Cs4Ac3YTe8 (C2/m)

This crystal was derived from CsAcTe2 (P63/mmc) by replacing 25% of the Ac by Y in an ordered pattern.

How was it computed?
We optimised the atoms and lattice with plane-wave r2SCAN in VASP, keeping the symmetry. We then ran the hybrid HSE06 (VASP) on the result. For comparison we relaxed it with PBEsol (VASP).

Computing times, on virtual CPUs of a shared Intel Xeon server
Method | k-points | One run
r2SCAN (VASP) | 5×5×5 | 8.5 min on 16 CPUs
PBEsol (VASP) | 5×5×5 | 4.8 min on 16 CPUs
HSE06 (VASP) | 3×3×3 | 34 min on 16 CPUs
One run is the wall time to compute the 16-atom cell from scratch, at fixed geometry with those k-points, plus any analysis of its bands, orbitals and charges, which differs between methods.

Spin-orbit coupling is left out of the properties listed below, though the crystal holds Ac and Te.

Where are the atoms?
data_Cs4Ac3YTe8
_symmetry_space_group_name_H-M 'C2/m'
_symmetry_Int_Tables_number 12
_cell_length_a 36.807
_cell_length_b 4.81
_cell_length_c 8.335
_cell_angle_alpha 90
_cell_angle_beta 103.05
_cell_angle_gamma 90
loop_
_atom_site_label
_atom_site_fract_x
_atom_site_fract_y
_atom_site_fract_z
Te1 0.3022 0 0.6337
Te2 0.8018 0 0.1365
Te3 0.5467 0 0.1975
Te4 0.0487 0 0.7332
Cs1 0.1219 0 0.4539
Cs2 0.3759 0 0.0408
Y1 0 0 0
Ac1 0 0.5 0.5
Ac2 0.2497 0 0.2498

Cs has 6 Te at 3.82 to 3.94 Å; Ac has 6 Te at 3.34 to 3.36 Å; Y has 6 Te at 3.16 to 3.19 Å.

What is known of its stability?
At 0 K, the machine-learned potential MACE-MPA-0 finds no imaginary vibration in a supercell of 64 atoms. Its r2SCAN energy of mixing from CsAcTe2 and CsYTe2 in the P63/mmc structure is +12 meV/atom.

What does the calculation predict?
Method | Band gap (eV) | Formation energy (eV/atom) | Volume per atom (Å³) | Harmonic-mean hole mass (m_e)
r2SCAN | 2.06 | −1.755 | 44.92 | 0.65
HSE06 | 2.40 | n/a | n/a | n/a
PBEsol | 1.54 | −1.442 | 42.68 | n/a

In r2SCAN the gap is direct in this ordered cell; the valence edge is mainly Te p; the conduction edge is mainly Ac d and Y d.